Relaxed structures: MgCuAl2

Films of MgCuAl2 with (001) faces were cut to different thicknesses. Each has the bulk's composition, and bare surfaces. The in-plane lattice was held at the bulk's, and all atoms relaxed.

The (001) surface of MgCuAl2 (Cmcm), 3.6 Å film, relaxed in PBEsol (VASP):
4
Lattice="5.0161 0.0004 0 -1.5592 3.6343 0 0 0 15.77" pbc="T T F"
Al 3.01 1.291 6.553
Mg 0.542 0.233 7.885
Cu 1.577 2.828 7.885
Al 3.01 1.291 9.217

The (001) surface of MgCuAl2 (Cmcm), 10.7 Å film, relaxed in PBEsol (VASP):
12
Lattice="5.0161 0.0004 0 -1.5592 3.6343 0 0 0 22.8764" pbc="T T F"
Al 3.039 1.304 6.552
Mg 0.551 0.236 7.738
Cu 1.562 2.822 7.79
Al 2.988 1.282 9.278
Al 0.446 2.343 10.001
Cu 1.882 0.807 11.438
Mg 2.913 3.401 11.438
Al 0.446 2.343 12.876
Al 2.988 1.282 13.598
Mg 0.551 0.236 15.139
Cu 1.562 2.822 15.087
Al 3.039 1.304 16.324
